Relaxed structures: CeMo2CSi2

Biaxial strain was applied to CeMo2CSi2 in the (110) plane. Positive strain is tensile. Indices refer to the conventional cell of the ordered crystal (P4/mmm). The atoms and the rest of the lattice relaxed, so that the only stress is the imposed one.

CeMo2CSi2 (P4/mmm), relaxed in PBEsol (GPAW):
{"group": "P4/mmm", "cell": {"a": 4.183, "c": 5.297}, "sites": [["C", "1a", 0, 0, 0], ["Ce", "1b", 0, 0, 0.5], ["Mo", "2f", 0, 0.5, 0], ["Si", "2h", 0.5, 0.5, 0.2794]]}

CeMo2CSi2 (P4/mmm), +0.5% biaxial strain in the (110) plane, relaxed in PBEsol (GPAW):
{"group": "Cmmm", "cell": {"a": 5.89, "b": 5.945, "c": 5.324}, "sites": [["C", "2a", 0, 0, 0], ["Ce", "2d", 0, 0, 0.5], ["Mo", "4e", 0.25, 0.25, 0], ["Si", "4l", 0, 0.5, 0.2797]]}

CeMo2CSi2 (P4/mmm), +1% biaxial strain in the (110) plane, relaxed in PBEsol (GPAW):
{"group": "Cmmm", "cell": {"a": 5.866, "b": 5.974, "c": 5.351}, "sites": [["C", "2a", 0, 0, 0], ["Ce", "2d", 0, 0, 0.5], ["Mo", "4e", 0.25, 0.25, 0], ["Si", "4l", 0, 0.5, 0.2799]]}

CeMo2CSi2 (P4/mmm), +1.5% biaxial strain in the (110) plane, relaxed in PBEsol (GPAW):
{"group": "Cmmm", "cell": {"a": 5.845, "b": 6.004, "c": 5.377}, "sites": [["C", "2a", 0, 0, 0], ["Ce", "2d", 0, 0, 0.5], ["Mo", "4e", 0.25, 0.25, 0], ["Si", "4l", 0, 0.5, 0.28]]}

CeMo2CSi2 (P4/mmm), +1.5% biaxial strain in the (110) plane, other dimensions held, relaxed in PBEsol (GPAW):
{"group": "Cmmm", "cell": {"a": 5.915, "b": 6.004, "c": 5.377}, "sites": [["C", "2a", 0, 0, 0], ["Ce", "2d", 0, 0, 0.5], ["Mo", "4e", 0.25, 0.25, 0], ["Si", "4l", 0, 0.5, 0.279]]}
